Relaxed structures: CdZnS2

One point defect at a time was put into CdZnS2: S vacancy (next to 4 Cd); S interstitial. The perfect cell has 32 atoms. Its lattice was held, and the atoms relaxed.

CdZnS2 (F-43m), relaxed in HSE06:
{"group": "F-43m", "cell": {"a": 11.319}, "sites": [["Cd", "16e", 0.1235, 0.1235, 0.8765], ["S", "4c", 0.25, 0.25, 0.25], ["S", "4d", 0.25, 0.25, 0.75], ["S", "24f", 0, 0, 0.2618], ["Zn", "16e", 0.125, 0.125, 0.375]]}

CdZnS2 (started in F-43m), relaxed in PBEsol:
{"group": "I-4m2", "cell": {"a": 7.91, "c": 11.186}, "sites": [["Cd", "8i", 0, 0.2462, 0.6232], ["S", "2c", 0, 0.5, 0.25], ["S", "2d", 0, 0.5, 0.75], ["S", "4e", 0, 0, 0.2373], ["S", "8g", 0.2374, 0.2374, 0], ["Zn", "8i", 0, 0.2506, 0.1253]]}

A neutral S vacancy (next to 4 Cd) in CdZnS2 (F-43m), 32-atom cell, relaxed in HSE06:
{"group": "P-4m2", "cell": {"a": 8.004, "c": 11.319}, "sites": [["Cd", "4j", 0, 0.2557, 0.8675], ["Cd", "4k", 0.2892, 0.5, 0.6013], ["S", "1a", 0, 0, 0], ["S", "1b", 0.5, 0.5, 0], ["S", "1d", 0, 0, 0.5], ["S", "2g", 0, 0.5, 0.0123], ["S", "2g", 0, 0.5, 0.4939], ["S", "8l", 0.2463, 0.2655, 0.2583], ["Zn", "4j", 0, 0.2534, 0.377], ["Zn", "4k", 0.2503, 0.5, 0.1276]]}

A neutral S vacancy (next to 4 Cd) in CdZnS2 (F-43m), 32-atom cell, relaxed in PBEsol:
{"group": "P-4m2", "cell": {"a": 7.91, "c": 11.186}, "sites": [["Cd", "4j", 0, 0.2568, 0.8666], ["Cd", "4k", 0.2944, 0.5, 0.5981], ["S", "1a", 0, 0, 0], ["S", "1b", 0.5, 0.5, 0], ["S", "1d", 0, 0, 0.5], ["S", "2g", 0, 0.5, 0.0135], ["S", "2g", 0, 0.5, 0.4946], ["S", "8l", 0.2469, 0.2664, 0.2594], ["Zn", "4j", 0, 0.2535, 0.3775], ["Zn", "4k", 0.2509, 0.5, 0.1278]]}

A neutral S vacancy (next to 4 Cd) in CdZnS2 (F-43m), 32-atom cell, relaxed in r2SCAN:
{"group": "P-4m2", "cell": {"a": 7.972, "c": 11.275}, "sites": [["Cd", "4j", 0, 0.2566, 0.8668], ["Cd", "4k", 0.2937, 0.5, 0.5987], ["S", "1a", 0, 0, 0], ["S", "1b", 0.5, 0.5, 0], ["S", "1d", 0, 0, 0.5], ["S", "2g", 0, 0.5, 0.0138], ["S", "2g", 0, 0.5, 0.4943], ["S", "8l", 0.2464, 0.2666, 0.2591], ["Zn", "4j", 0, 0.2538, 0.3774], ["Zn", "4k", 0.2505, 0.5, 0.1279]]}

A neutral S interstitial in CdZnS2 (F-43m), 32-atom cell, relaxed in HSE06:
33
Lattice="5.6596 -5.6596 0 5.6596 5.6596 0 0 0 11.3192" pbc="T T T"
Cd 4.086 -1.487 1.296
Cd 7.146 1.573 1.295
Zn 7.039 -4.194 1.478
Zn 9.853 -1.379 1.478
S 6.364 -0.705 2.555
S 4.87 0.79 2.555
S 5.618 -5.617 2.752
S 8.446 -2.787 2.904
S 8.446 2.871 2.936
Cd 4.239 -4.239 4.325
Cd 1.337 -1.336 4.325
Zn 7.136 -1.477 4.532
Zn 4.097 1.563 4.532
S 5.588 -2.673 5.783
S 2.901 0.015 5.782
S 8.333 0.072 5.782
S 5.644 2.76 5.783
Cd 7.026 -4.207 7.15
Zn 4.198 -1.375 7.197
Cd 9.866 -1.366 7.151
Zn 7.035 1.461 7.196
S 5.617 0.043 8.444
S 5.617 -5.616 8.62
S 2.787 -2.787 8.553
S 8.446 -2.787 8.573
Zn 4.23 -4.23 9.889
Zn 1.343 -1.343 9.889
Cd 7.014 -1.355 10.012
Cd 4.22 1.44 10.012
S 5.614 -2.987 11.303
S 2.586 0.042 11.302
S 8.647 0.045 11.302
S 5.618 3.074 11.302

A neutral S interstitial in CdZnS2 (F-43m), 32-atom cell, relaxed in PBEsol:
33
Lattice="5.5932 -5.5932 0 5.5932 5.5932 0 0 0 11.1864" pbc="T T T"
Cd 4.036 -1.48 1.289
Cd 7.064 1.562 1.292
Zn 6.962 -4.143 1.453
Zn 9.733 -1.365 1.453
S 6.309 -0.72 2.501
S 4.787 0.804 2.501
S 5.551 -5.55 2.701
S 2.754 -2.754 2.928
S 8.347 -2.753 2.85
Cd 4.202 -4.203 4.284
Cd 1.308 -1.304 4.284
Zn 7.044 -1.452 4.479
Zn 4.058 1.538 4.48
S 5.52 -2.632 5.717
S 2.877 0.014 5.718
S 8.225 0.072 5.717
S 5.583 2.718 5.717
Cd 6.95 -4.15 7.065
Zn 4.146 -1.361 7.12
Cd 9.744 -1.358 7.063
Zn 6.956 1.447 7.119
S 5.551 0.043 8.339
S 2.754 -2.754 8.453
S 8.348 -2.754 8.493
S 11.143 0.042 8.514
Zn 1.329 -1.329 9.759
Zn 9.772 1.413 9.759
Cd 6.923 -1.327 9.912
Cd 4.179 1.413 9.911
S 5.547 -2.966 11.167
S 2.546 0.033 11.17
S 8.555 0.052 11.171
S 5.555 3.05 11.168

A neutral S interstitial in CdZnS2 (F-43m), 32-atom cell, relaxed in r2SCAN:
33
Lattice="5.6373 -5.6373 0 5.6373 5.6373 0 0 0 11.2745" pbc="T T T"
Cd 4.069 -1.485 1.286
Cd 7.12 1.57 1.287
Zn 7.013 -4.177 1.471
Zn 9.813 -1.375 1.471
S 6.346 -0.71 2.543
S 4.842 0.794 2.543
S 5.594 -5.594 2.727
S 2.776 -2.776 2.935
S 8.413 -2.776 2.891
Cd 4.228 -4.228 4.316
Cd 1.324 -1.323 4.315
Zn 7.103 -1.466 4.515
Zn 4.086 1.552 4.515
S 5.564 -2.648 5.761
S 2.904 0.013 5.761
S 8.285 0.073 5.761
S 5.625 2.733 5.761
Cd 7.002 -4.187 7.116
Cd 9.824 -1.365 7.115
Zn 4.182 -1.37 7.174
Zn 7.007 1.456 7.174
S 5.594 0.043 8.405
S 2.776 -2.776 8.52
S 8.413 -2.776 8.548
S 5.594 -5.595 8.584
Zn 4.216 -4.216 9.84
Zn 1.336 -1.336 9.84
Cd 6.981 -1.343 9.985
Cd 4.208 1.429 9.986
S 5.591 -2.993 11.255
S 2.56 0.038 11.255
S 8.629 0.047 11.256
S 5.598 3.078 11.255
